Computed properties of Ca2Rh3P (R-3m)

This crystal was built from Ca2Rh3As (R-3m) by replacing As by P.

How was it computed?
We optimised the atoms and lattice with plane-wave r2SCAN in our DFT code, keeping the symmetry. For comparison we relaxed it with the hybrid HSE06 (our DFT code).

Computing times, on virtual CPUs of a shared AMD EPYC server
Method | k-points | One run
r2SCAN (our DFT code) | 9×9×9 | 41 s on 1 CPU
r2SCAN+D3(BJ) (our DFT code) | 9×9×9 | 36 s on 1 CPU
HSE06 (our DFT code) | 7×7×7 | 45 s on 4 CPUs
One run is the wall time to compute the 6-atom cell from scratch, at fixed geometry with those k-points, plus any analysis of its bands, orbitals and charges, which differs between methods.

The formation energy's elemental references include orthorhombic P. The plasma energy is the unscreened one, from the bands' slopes on the Fermi surface, which was sampled on a fine grid of its own, and not on the k-mesh. It is not the plasmon's energy, which is shifted by transitions between bands. Among metals that have been measured, Drude fits to optical data mostly come within 10% of such values for simple and noble metals. They are up to about 40% lower for transition metals and their compounds, and lower still for strongly correlated ones. The mean over directions is a root mean square. The resistivity is only the part that phonons cause in a perfect, ordered crystal, by the Boltzmann equation with harmonic phonons and no thermal expansion. In tests, half of 74 compounds measured 1.1 to 2 times r2SCAN's value, or 1.2 to 2.1 times PBEsol's, in part from their defects. A quarter measured more, carbides often several times as much, and a few about a third less than was computed. The mean over directions is the inverse of the mean conductivity, and is near a polycrystal's value. HSE06 tends to make a metal's bands too wide and its moments too large, so a GGA is often nearer to measurement.

Where are the atoms?
{"space_group": "R-3m (No. 166, hexagonal axes)", "abc_angstrom": [5.488, 5.488, 11.526], "angles": [90, 90, 120], "sites": [["Ca", "6c", 0, 0, 0.3724], ["P", "3a", 0, 0, 0], ["Rh", "9d", 0, 0.5, 0.5]]}

What does the calculation predict?
Property | Method and value
Formation energy (eV/atom) | r2SCAN gives −0.788, HSE06 gives −0.861
Volume per atom (Å³) | r2SCAN gives 16.70, HSE06 gives 16.62
Resistivity from phonons at 300 K (mean over directions), in μΩ cm | r2SCAN gives 35.8
Drude plasma energy (mean over directions), in eV | r2SCAN gives 4.13

It has no band gap in r2SCAN, and the states at the Fermi level are mainly Rh d. It has none in HSE06 either. Local-orbital BLYP in the program SIESTA disagrees on the volume per atom, giving 18.09 Å³.

What is known of its stability?
At 0 K, r2SCAN finds no imaginary vibration in a supercell of 48 atoms.